Relaxed structures: GeSi8C

In GeSi8C, every Si atom was replaced by Sn or Pb. Each began in the structure of GeSi8C, and the atoms and the lattice relaxed within its symmetry.

GeSi8C (Cm), relaxed in PBEsol (VASP):
{"group": "Cm", "cell": {"a": 19.338, "b": 3.685, "c": 5.218, "beta": 105.61}, "sites": [["C", "2a", 0.4007, 0.5, 0.1596], ["Ge", "2a", 0.3083, 0, 0.5622], ["Si", "2a", 0.0913, 0, 0.3397], ["Si", "2a", 0.1005, 0.5, 0.0822], ["Si", "2a", 0.1979, 0, 0.6801], ["Si", "2a", 0.2074, 0.5, 0.9553], ["Si", "2a", 0.3172, 0.5, 0.2894], ["Si", "2a", 0.4017, 0, 0.9708], ["Si", "2a", 0.4826, 0.5, 0.4642], ["Si", "2a", 0.4924, 0, 0.7465]]}

GeSi8C (Cm), relaxed in GAM (VASP):
{"group": "Cm", "cell": {"a": 19.324, "b": 3.696, "c": 5.241, "beta": 105.72}, "sites": [["C", "2a", 0.4014, 0.5, 0.1637], ["Ge", "2a", 0.3066, 0, 0.5582], ["Si", "2a", 0.0922, 0, 0.3401], ["Si", "2a", 0.1004, 0.5, 0.0872], ["Si", "2a", 0.1968, 0, 0.6852], ["Si", "2a", 0.2058, 0.5, 0.9532], ["Si", "2a", 0.3161, 0.5, 0.2851], ["Si", "2a", 0.4025, 0, 0.9632], ["Si", "2a", 0.4842, 0.5, 0.4672], ["Si", "2a", 0.4941, 0, 0.747]]}

GeSn8C (Cm), relaxed in PBEsol (VASP):
{"group": "Cm", "cell": {"a": 22.794, "b": 4.306, "c": 6.107, "beta": 105.51}, "sites": [["C", "2a", 0.396, 0.5, 0.1594], ["Ge", "2a", 0.3124, 0, 0.5712], ["Sn", "2a", 0.0921, 0, 0.338], ["Sn", "2a", 0.1008, 0.5, 0.0599], ["Sn", "2a", 0.2057, 0, 0.6648], ["Sn", "2a", 0.2131, 0.5, 0.9587], ["Sn", "2a", 0.3204, 0.5, 0.3232], ["Sn", "2a", 0.3943, 0, 0.9821], ["Sn", "2a", 0.4787, 0.5, 0.4471], ["Sn", "2a", 0.4865, 0, 0.7456]]}

GeSn8C (Cm), relaxed in GAM (VASP):
{"group": "Cm", "cell": {"a": 23.617, "b": 4.5, "c": 6.358, "beta": 105.49}, "sites": [["C", "2a", 0.3965, 0.5, 0.1689], ["Ge", "2a", 0.3109, 0, 0.5665], ["Sn", "2a", 0.0928, 0, 0.3381], ["Sn", "2a", 0.1007, 0.5, 0.0668], ["Sn", "2a", 0.2057, 0, 0.6702], ["Sn", "2a", 0.2118, 0.5, 0.9556], ["Sn", "2a", 0.32, 0.5, 0.3191], ["Sn", "2a", 0.3949, 0, 0.9744], ["Sn", "2a", 0.4783, 0.5, 0.4471], ["Sn", "2a", 0.4885, 0, 0.7434]]}

GeSn8C (Cm), relaxed in r2SCAN (GPAW):
{"group": "Cm", "cell": {"a": 22.85, "b": 4.33, "c": 6.125, "beta": 105.47}, "sites": [["C", "2a", 0.3961, 0.5, 0.1612], ["Ge", "2a", 0.3117, 0, 0.5694], ["Sn", "2a", 0.0926, 0, 0.3389], ["Sn", "2a", 0.1007, 0.5, 0.0625], ["Sn", "2a", 0.2058, 0, 0.6676], ["Sn", "2a", 0.2125, 0.5, 0.9583], ["Sn", "2a", 0.3198, 0.5, 0.3222], ["Sn", "2a", 0.3945, 0, 0.9775], ["Sn", "2a", 0.479, 0.5, 0.4477], ["Sn", "2a", 0.4874, 0, 0.7447]]}
